Relaxed structures: RbAgPtF6

In RbAgPtF6, every Rb atom was replaced by K, Cs or Tl. Each began in the structure of RbAgPtF6, and the atoms and the lattice relaxed within its symmetry.

RbAgPtF6 (P312), relaxed in PBEsol (VASP) (doubtful: two programs disagree under PBEsol):
{"group": "P312", "cell": {"a": 6.0, "c": 5.497}, "sites": [["Ag", "1d", "1/3", "2/3", 0.5], ["F", "6l", 0.398, 0.0577, 0.6949], ["Pt", "1f", "2/3", "1/3", 0.5], ["Rb", "1a", 0, 0, 0]]}

KAgPtF6 (P312), relaxed in PBEsol (VASP):
{"group": "P312", "cell": {"a": 5.976, "c": 5.13}, "sites": [["Ag", "1d", "1/3", "2/3", 0.5], ["F", "6l", 0.3949, 0.0569, 0.7073], ["K", "1a", 0, 0, 0], ["Pt", "1f", "2/3", "1/3", 0.5]]}

CsAgPtF6 (P312), relaxed in PBEsol (VASP):
{"group": "P312", "cell": {"a": 6.021, "c": 5.941}, "sites": [["Ag", "1d", "1/3", "2/3", 0.5], ["Cs", "1a", 0, 0, 0], ["F", "6l", 0.4007, 0.0585, 0.6815], ["Pt", "1f", "2/3", "1/3", 0.5]]}

TlAgPtF6 (P312), relaxed in PBEsol (VASP) (doubtful: two programs disagree under PBEsol):
{"group": "P312", "cell": {"a": 6.008, "c": 5.279}, "sites": [["Ag", "1d", "1/3", "2/3", 0.5], ["F", "6l", 0.3969, 0.0573, 0.702], ["Pt", "1f", "2/3", "1/3", 0.5], ["Tl", "1a", 0, 0, 0]]}

CsAgPtF6 (P312), held on the lattice of RbAgPtF6, relaxed in r2SCAN (VASP):
{"group": "P312", "cell": {"a": 6.025, "c": 5.481}, "sites": [["Ag", "1d", "1/3", "2/3", 0.5], ["Cs", "1a", 0, 0, 0], ["F", "6l", 0.4032, 0.0572, 0.696], ["Pt", "1f", "2/3", "1/3", 0.5]]}

CsAgPtF6 (P312), held on the lattice of RbAgPtF6, relaxed in PBEsol (VASP):
{"group": "P312", "cell": {"a": 6.0, "c": 5.497}, "sites": [["Ag", "1d", "1/3", "2/3", 0.5], ["Cs", "1a", 0, 0, 0], ["F", "6l", 0.401, 0.0559, 0.6937], ["Pt", "1f", "2/3", "1/3", 0.5]]}
